Relaxed structures: CaLa

Films of CaLa with (110) faces were cut to different thicknesses. Each has the bulk's composition, and bare surfaces. Indices refer to the conventional cell of the ordered crystal (P4/nmm). On the cubic axes of the simpler crystal in which Ca and La aren't told apart, (110) is of the type {100}. The in-plane lattice was held at the bulk's, and all atoms relaxed.

CaLa (P4/nmm), relaxed in r2SCAN (VASP):
{"group": "P4/nmm", "origin": 2, "cell": {"a": 3.806, "c": 11.156}, "sites": [["Ca", "2c", 0.25, 0.25, 0.8698], ["La", "2c", 0.25, 0.25, 0.3884]]}

CaLa (P4/nmm), relaxed in PBEsol (GPAW):
{"group": "P4/nmm", "origin": 2, "cell": {"a": 3.715, "c": 10.834}, "sites": [["Ca", "2c", 0.25, 0.25, 0.8681], ["La", "2c", 0.25, 0.25, 0.3896]]}

The (110) surface of CaLa (P4/nmm), 7.9 Å film, relaxed in r2SCAN (VASP):
12
Lattice="11.1544 0 0 0 5.3825 0 0 0 18.2467" pbc="T T F"
Ca 1.503 1.346 6.359
Ca 9.651 4.037 6.359
La 6.821 1.346 6.717
La 4.334 4.037 6.717
La 4.357 1.346 9.123
Ca 9.755 1.346 9.123
Ca 1.399 4.037 9.123
La 6.797 4.037 9.123
La 6.821 1.346 11.53
La 4.334 4.037 11.53
Ca 1.503 1.346 11.888
Ca 9.651 4.037 11.888

The (110) surface of CaLa (P4/nmm), 7.9 Å film, relaxed in PBEsol (GPAW):
12
Lattice="10.8341 0 0 0 5.2536 0 0 0 18.2467" pbc="T T F"
Ca 1.514 1.313 6.41
Ca 9.32 3.94 6.41
La 6.552 1.313 6.759
La 4.282 3.94 6.759
La 4.171 1.313 9.123
Ca 9.437 1.313 9.123
Ca 1.397 3.94 9.123
La 6.663 3.94 9.123
La 6.552 1.313 11.488
La 4.282 3.94 11.488
Ca 1.514 1.313 11.837
Ca 9.32 3.94 11.837

The (110) surface of CaLa (P4/nmm), 10.5 Å film, relaxed in r2SCAN (VASP):
16
Lattice="11.1544 0 0 0 5.3825 0 0 0 20.8701" pbc="T T F"
Ca 1.526 1.346 6.318
Ca 9.629 4.037 6.318
La 6.816 1.346 6.723
La 4.339 4.037 6.723
Ca 9.764 1.346 9.037
Ca 1.39 4.037 9.037
La 4.288 1.346 9.178
La 6.867 4.037 9.178
La 6.867 1.346 11.692
La 4.288 4.037 11.692
Ca 1.39 1.346 11.833
Ca 9.764 4.037 11.833
La 4.339 1.346 14.147
La 6.816 4.037 14.147
Ca 9.629 1.346 14.552
Ca 1.526 4.037 14.552

The (110) surface of CaLa (P4/nmm), 10.5 Å film, relaxed in PBEsol (GPAW):
16
Lattice="10.8341 0 0 0 5.2536 0 0 0 20.8701" pbc="T T F"
Ca 1.523 1.313 6.389
Ca 9.311 3.94 6.389
La 6.557 1.313 6.751
La 4.277 3.94 6.751
Ca 9.456 1.313 9.057
Ca 1.378 3.94 9.057
La 4.168 1.313 9.205
La 6.666 3.94 9.205
La 6.666 1.313 11.665
La 4.168 3.94 11.665
Ca 1.378 1.313 11.813
Ca 9.456 3.94 11.813
La 4.277 1.313 14.119
La 6.557 3.94 14.119
Ca 9.311 1.313 14.481
Ca 1.523 3.94 14.481
